Relaxed structures: CsKS

In CsKS, a fraction x of the Cs atoms was replaced by Tl. Every composition used one cell of 12 atoms with 4 of these sites, and the atoms and the lattice relaxed.

CsKS (Pnma), relaxed in optB88-vdW (SIESTA):
{"group": "Pnma", "cell": {"a": 8.559, "b": 5.144, "c": 9.431}, "sites": [["Cs", "4c", 0.0185, 0.25, 0.8193], ["K", "4c", 0.1476, 0.25, 0.4243], ["S", "4c", 0.2235, 0.75, 0.6071]]}

Cs3TlK4S4 (Pm), relaxed in PBEsol (VASP):
{"group": "Pm", "cell": {"a": 8.01, "b": 5.129, "c": 9.63, "beta": 93.69}, "sites": [["Cs", "1a", 0.4875, 0, 0.7015], ["Cs", "1a", 0.9851, 0, 0.8074], ["Cs", "1b", 0.0389, 0.5, 0.1771], ["K", "1a", 0.3728, 0, 0.0945], ["K", "1a", 0.8247, 0, 0.3973], ["K", "1b", 0.1421, 0.5, 0.5737], ["K", "1b", 0.6442, 0.5, 0.9395], ["S", "1a", 0.2517, 0, 0.4066], ["S", "1a", 0.7578, 0, 0.0825], ["S", "1b", 0.2624, 0.5, 0.889], ["S", "1b", 0.7378, 0.5, 0.5758], ["Tl", "1b", 0.495, 0.5, 0.355]]}

CsTlK2S2 (Pmn21), relaxed in PBEsol (VASP):
{"group": "Pmn2_1", "cell": {"a": 5.068, "b": 7.542, "c": 9.93}, "sites": [["Cs", "2a", 0, 0.2766, 0.6924], ["K", "2a", 0, 0.3642, 0.0984], ["K", "2a", 0, 0.9328, 0.3992], ["S", "2a", 0, 0.4964, 0.4045], ["S", "2a", 0, 0.957, 0.0579], ["Tl", "2a", 0, 0.7267, 0.8476]]}

CsTlK2S2 (Pmn21), relaxed in SCAN (VASP):
{"group": "Pmn2_1", "cell": {"a": 5.14, "b": 7.574, "c": 9.953}, "sites": [["Cs", "2a", 0, 0.2724, 0.6977], ["K", "2a", 0, 0.3682, 0.0972], ["K", "2a", 0, 0.9354, 0.3976], ["S", "2a", 0, 0.496, 0.405], ["S", "2a", 0, 0.9597, 0.0567], ["Tl", "2a", 0, 0.7292, 0.8459]]}

CsTlK2S2 (Pmn21), relaxed in optB88-vdW (SIESTA):
{"group": "Pmn2_1", "cell": {"a": 5.177, "b": 7.697, "c": 9.785}, "sites": [["Cs", "2a", 0, 0.2717, 0.6958], ["K", "2a", 0, 0.3765, 0.0928], ["K", "2a", 0, 0.9265, 0.405], ["S", "2a", 0, 0.4991, 0.4032], ["S", "2a", 0, 0.9712, 0.0638], ["Tl", "2a", 0, 0.7379, 0.8393]]}

CsTl3K4S4 (Pm), relaxed in PBEsol (VASP):
{"group": "Pm", "cell": {"a": 7.449, "b": 4.954, "c": 9.892, "beta": 90.55}, "sites": [["Cs", "1b", 0.474, 0.5, 0.3049], ["K", "1a", 0.1136, 0, 0.4142], ["K", "1a", 0.6741, 0, 0.0953], ["K", "1b", 0.3708, 0.5, 0.8892], ["K", "1b", 0.8356, 0.5, 0.6096], ["S", "1a", 0.2336, 0, 0.0834], ["S", "1a", 0.7065, 0, 0.4309], ["S", "1b", 0.2661, 0.5, 0.5886], ["S", "1b", 0.8048, 0.5, 0.9338], ["Tl", "1a", 0.0162, 0, 0.8403], ["Tl", "1a", 0.4836, 0, 0.6512], ["Tl", "1b", 0.0211, 0.5, 0.1586]]}

TlKS (Pnma), relaxed in PBEsol (VASP):
{"group": "Pnma", "cell": {"a": 7.14, "b": 4.812, "c": 10.239}, "sites": [["K", "4c", 0.1457, 0.25, 0.3874], ["S", "4c", 0.2084, 0.25, 0.0706], ["Tl", "4c", 0.0119, 0.75, 0.1569]]}

TlKS (Pnma), relaxed in optB88-vdW (SIESTA) (doubtful: it relaxed to a cell whose proportions differ from the given one's by over 8%):
{"group": "Pnma", "cell": {"a": 7.316, "b": 4.995, "c": 9.897}, "sites": [["K", "4c", 0.1496, 0.25, 0.4003], ["S", "4c", 0.2143, 0.25, 0.0782], ["Tl", "4c", 0.0029, 0.75, 0.1678]]}
